Relaxed structures: ScAgO2

In ScAgO2, every Ag atom was replaced by Cu or Au. Each began in the structure of ScAgO2, and the atoms and the lattice relaxed within its symmetry.

ScAgO2 (P63/mmc), relaxed in PBEsol (VASP):
{"group": "P6_3/mmc", "cell": {"a": 3.196, "c": 12.277}, "sites": [["Ag", "2c", "1/3", "2/3", 0.25], ["O", "4f", "1/3", "2/3", 0.0831], ["Sc", "2a", 0, 0, 0]]}

ScAgO2 (P63/mmc), relaxed in revTPSS (VASP):
{"group": "P6_3/mmc", "cell": {"a": 3.219, "c": 12.441}, "sites": [["Ag", "2c", "1/3", "2/3", 0.25], ["O", "4f", "1/3", "2/3", 0.083], ["Sc", "2a", 0, 0, 0]]}

ScAgO2 (P63/mmc), relaxed in AM05 (SIESTA):
{"group": "P6_3/mmc", "cell": {"a": 3.198, "c": 12.349}, "sites": [["Ag", "2c", "1/3", "2/3", 0.25], ["O", "4f", "1/3", "2/3", 0.0821], ["Sc", "2a", 0, 0, 0]]}

ScCuO2 (P63/mmc), relaxed in revTPSS (VASP):
{"group": "P6_3/mmc", "cell": {"a": 3.227, "c": 11.485}, "sites": [["Cu", "2c", "1/3", "2/3", 0.25], ["O", "4f", "1/3", "2/3", 0.0893], ["Sc", "2a", 0, 0, 0]]}

ScCuO2 (P63/mmc), relaxed in AM05 (SIESTA):
{"group": "P6_3/mmc", "cell": {"a": 3.204, "c": 11.36}, "sites": [["Cu", "2c", "1/3", "2/3", 0.25], ["O", "4f", "1/3", "2/3", 0.0889], ["Sc", "2a", 0, 0, 0]]}

ScAuO2 (P63/mmc), relaxed in revTPSS (VASP):
{"group": "P6_3/mmc", "cell": {"a": 3.245, "c": 12.23}, "sites": [["Au", "2c", "1/3", "2/3", 0.25], ["O", "4f", "1/3", "2/3", 0.0824], ["Sc", "2a", 0, 0, 0]]}

ScAuO2 (P63/mmc), relaxed in AM05 (SIESTA):
{"group": "P6_3/mmc", "cell": {"a": 3.215, "c": 12.173}, "sites": [["Au", "2c", "1/3", "2/3", 0.25], ["O", "4f", "1/3", "2/3", 0.0815], ["Sc", "2a", 0, 0, 0]]}

ScAuO2 (P63/mmc), held on the lattice of ScAgO2, relaxed in revTPSS (VASP):
{"group": "P6_3/mmc", "cell": {"a": 3.219, "c": 12.442}, "sites": [["Au", "2c", "1/3", "2/3", 0.25], ["O", "4f", "1/3", "2/3", 0.0834], ["Sc", "2a", 0, 0, 0]]}

ScAuO2 (P63/mmc), held on the lattice of ScAgO2, relaxed in AM05 (SIESTA):
{"group": "P6_3/mmc", "cell": {"a": 3.198, "c": 12.35}, "sites": [["Au", "2c", "1/3", "2/3", 0.25], ["O", "4f", "1/3", "2/3", 0.0823], ["Sc", "2a", 0, 0, 0]]}
